Relaxed structures: ZrSiC2

In ZrSiC2, every Zr atom was replaced by Ti, Nb, Hf or Ta. Each began in the structure of ZrSiC2, and the atoms and the lattice relaxed within its symmetry.

ZrSiC2 (P63mc), relaxed in PBEsol (VASP):
{"group": "P6_3mc", "cell": {"a": 3.315, "c": 22.177}, "sites": [["C", "2a", 0, 0, 0.0858], ["C", "2b", "1/3", "2/3", 0.3355], ["C", "2b", "1/3", "2/3", 0.7281], ["C", "2b", "1/3", "2/3", 0.975], ["Si", "2a", 0, 0, 0.4999], ["Si", "2b", "1/3", "2/3", 0.252], ["Zr", "2b", "1/3", "2/3", 0.6265], ["Zr", "2b", "1/3", "2/3", 0.8734]]}

TiSiC2 (P63mc), relaxed in PBEsol (VASP):
{"group": "P6_3mc", "cell": {"a": 3.191, "c": 21.035}, "sites": [["C", "2a", 0, 0, 0.0898], ["C", "2b", "1/3", "2/3", 0.34], ["C", "2b", "1/3", "2/3", 0.725], ["C", "2b", "1/3", "2/3", 0.9721], ["Si", "2a", 0, 0, 0.4988], ["Si", "2b", "1/3", "2/3", 0.2512], ["Ti", "2b", "1/3", "2/3", 0.6259], ["Ti", "2b", "1/3", "2/3", 0.8732]]}

HfSiC2 (P63mc), relaxed in PBEsol (VASP):
{"group": "P6_3mc", "cell": {"a": 3.309, "c": 21.907}, "sites": [["C", "2a", 0, 0, 0.0867], ["C", "2b", "1/3", "2/3", 0.3364], ["C", "2b", "1/3", "2/3", 0.7273], ["C", "2b", "1/3", "2/3", 0.9742], ["Hf", "2b", "1/3", "2/3", 0.6262], ["Hf", "2b", "1/3", "2/3", 0.8732], ["Si", "2a", 0, 0, 0.5], ["Si", "2b", "1/3", "2/3", 0.2521]]}

TiSiC2 (P63mc), held on the lattice of ZrSiC2, relaxed in PBEsol (VASP):
{"group": "P6_3mc", "cell": {"a": 3.315, "c": 22.181}, "sites": [["C", "2a", 0, 0, 0.09], ["C", "2b", "1/3", "2/3", 0.3399], ["C", "2b", "1/3", "2/3", 0.7247], ["C", "2b", "1/3", "2/3", 0.9719], ["Si", "2a", 0, 0, 0.4995], ["Si", "2b", "1/3", "2/3", 0.2518], ["Ti", "2b", "1/3", "2/3", 0.6253], ["Ti", "2b", "1/3", "2/3", 0.8729]]}
